ScAgGa2 (Fm-3m)

This crystal was built from ScCuGa2 (R-3m) by replacing Cu by Ag.

How was it computed?
We optimised the atoms and lattice with plane-wave r2SCAN in our DFT code, keeping the symmetry. For comparison we relaxed it with PBEsol (our DFT code).

Computing times, on virtual CPUs of a shared AMD EPYC server
Method | k-points | One run
r2SCAN (our DFT code) | 11×11×11 | 60 s on 1 CPU
PBEsol (our DFT code) | 11×11×11 | 18 s on 1 CPU
MS2 (GPAW) | 11×11×11 | not given
MS-PBEl (VASP) | 11×11×11 | not given
HSE06 (our DFT code) | 10×10×10 | 28 s on 8 CPUs
One run is the wall time to compute the 4-atom cell from scratch, at fixed geometry with those k-points, plus any analysis of its bands, orbitals and charges, which differs between methods.

The cell's proportions changed by 41% as it relaxed.

Where are the atoms?
{"space_group": "Fm-3m (No. 225)", "abc_angstrom": [6.554, 6.554, 6.554], "angles": [90, 90, 90], "sites": [["Sc", "4a", 0, 0, 0], ["Ag", "4b", 0, 0, 0.5], ["Ga", "8c", 0.25, 0.25, 0.25]]}

What does the calculation predict?
Formation energy (eV/atom): r2SCAN gives −0.299, PBEsol gives −0.355
Volume per atom (Å³): r2SCAN gives 17.60, PBEsol gives 17.11
Bulk modulus (GPa): PBEsol gives 89
Shear modulus (GPa): PBEsol gives 22
Debye temperature from elasticity (K): PBEsol gives 230
Highest TO phonon at Γ (cm⁻¹): PBEsol gives 219

It has no band gap in r2SCAN. It has none in HSE06 either. The machine-learned potential PET-MAD-S 1.6 has no result, as it relaxes the crystal to another structure.

What is known of its stability?
At 0 K, PBEsol finds no imaginary vibration at the zone centre.